Relaxed structures: Bi2In2Sb2Te9

Sheets with different numbers of layers were taken from layered Bi2In2Sb2Te9, stacked as in the bulk. Each sheet stands free in vacuum, and its atoms and in-plane lattice relaxed.

Bi2In2Sb2Te9 (Cm), relaxed in rVV10:
{"group": "Cm", "cell": {"a": 20.578, "b": 4.415, "c": 14.265, "beta": 127.42}, "sites": [["Bi", "2a", 0.0311, 0.5, 0.8638], ["Bi", "2a", 0.1989, 0, 0.2001], ["In", "2a", 0.1314, 0, 0.4652], ["In", "2a", 0.3678, 0.5, 0.5359], ["Sb", "2a", 0.3012, 0.5, 0.7985], ["Sb", "2a", 0.4682, 0, 0.1368], ["Te", "2a", 0.0491, 0, 0.7299], ["Te", "2a", 0.1217, 0.5, 0.5973], ["Te", "2a", 0.1665, 0.5, 0.3428], ["Te", "2a", 0.2202, 0.5, 0.0679], ["Te", "2a", 0.2828, 0, 0.9285], ["Te", "2a", 0.3305, 0, 0.6565], ["Te", "2a", 0.3818, 0, 0.4084], ["Te", "2a", 0.4502, 0.5, 0.2665], ["Te", "2a", 0.4984, 0.5, 0.0019]]}

A sheet of Bi2In2Sb2Te9 (Cm), 1 layer, relaxed in r2SCAN+D3(BJ):
15
Lattice="4.2877 0 0 -2.1439 11.118 0 0 0 20.5302" pbc="T T F"
Te 0 2.457 6.567
Te 0 9.824 6.578
Te 2.144 6.148 6.655
Sb 2.144 1.233 8.222
In 0 4.911 8.206
Sb 2.144 8.613 8.246
Te 2.144 3.817 10.118
Te 0 0.002 10.175
Te 0 7.295 10.258
Bi 0 2.491 12.236
In 2.144 6.221 12.199
Bi 0 9.89 12.26
Te 0 5.049 13.777
Te 2.144 8.591 13.933
Te 2.144 1.285 14.001

A sheet of Bi2In2Sb2Te9 (Cm), 1 layer, relaxed in rVV10:
15
Lattice="4.368 0 0 -2.184 11.3145 0 0 0 20.5302" pbc="T T F"
Te 0 2.487 6.487
Te 0 9.991 6.506
Te 2.184 6.258 6.573
In 0 4.991 8.142
Sb 2.184 1.256 8.181
Sb 2.184 8.762 8.209
Te 2.184 3.877 10.115
Te 0 -0.001 10.183
Te 0 7.426 10.266
Bi 0 2.541 12.26
In 2.184 6.343 12.269
Bi 0 10.063 12.3
Te 0 5.132 13.86
Te 2.184 8.76 14.018
Te 2.184 1.314 14.059

A sheet of Bi2In2Sb2Te9 (Cm), 2 layers, relaxed in r2SCAN+D3(BJ):
30
Lattice="4.2958 0 0 -2.1479 11.1327 0 0 0 30.7109" pbc="T T F"
Te 0 2.456 6.484
Te 0 9.831 6.495
Te 2.148 6.149 6.571
Sb 2.148 1.23 8.135
In 0 4.912 8.119
Sb 2.148 8.617 8.158
Te 2.148 3.814 10.033
Te 0 0.001 10.082
Te 0 7.298 10.167
Bi 0 2.492 12.14
In 2.148 6.227 12.107
Bi 0 9.897 12.153
Te 0 5.054 13.687
Te 2.148 8.606 13.833
Te 2.148 1.277 13.906
Te 0 0.087 16.847
Te 2.148 3.859 16.835
Te 0 7.544 16.945
Sb 0 2.633 18.492
In 2.148 6.306 18.487
Sb 0 10.018 18.525
Te 2.148 1.403 20.442
Te 0 5.21 20.387
Te 2.148 8.705 20.534
Bi 0 0.173 22.524
Bi 2.148 3.895 22.505
In 0 7.638 22.473
Te 2.148 6.458 24.042
Te 0 10.011 24.199
Te 0 2.689 24.264

A sheet of Bi2In2Sb2Te9 (Cm), 2 layers, relaxed in rVV10:
30
Lattice="4.3896 0 0 -2.1948 11.3703 0 0 0 30.7109" pbc="T T F"
Te 0 2.514 6.458
Te 2.195 6.298 6.546
Te 0 10.053 6.483
Sb 2.195 1.273 8.139
In 0 5.026 8.106
Sb 2.195 8.813 8.174
Te 0 0.017 10.132
Te 2.195 3.906 10.086
Te 0 7.472 10.223
Bi 0 2.566 12.206
In 2.195 6.376 12.223
Bi 0 10.116 12.221
Te 0 5.159 13.824
Te 2.195 1.315 14.006
Te 2.195 8.825 13.955
Te 0 0.082 16.728
Te 2.195 3.923 16.71
Te 0 7.697 16.825
Sb 0 2.679 18.409
In 2.195 6.423 18.389
Sb 0 10.216 18.444
Te 0 5.302 20.345
Te 2.195 1.421 20.405
Te 2.195 8.885 20.486
Bi 0 0.156 22.513
Bi 2.195 3.966 22.486
In 0 7.786 22.487
Te 2.195 6.574 24.07
Te 0 10.219 24.22
Te 0 2.731 24.268
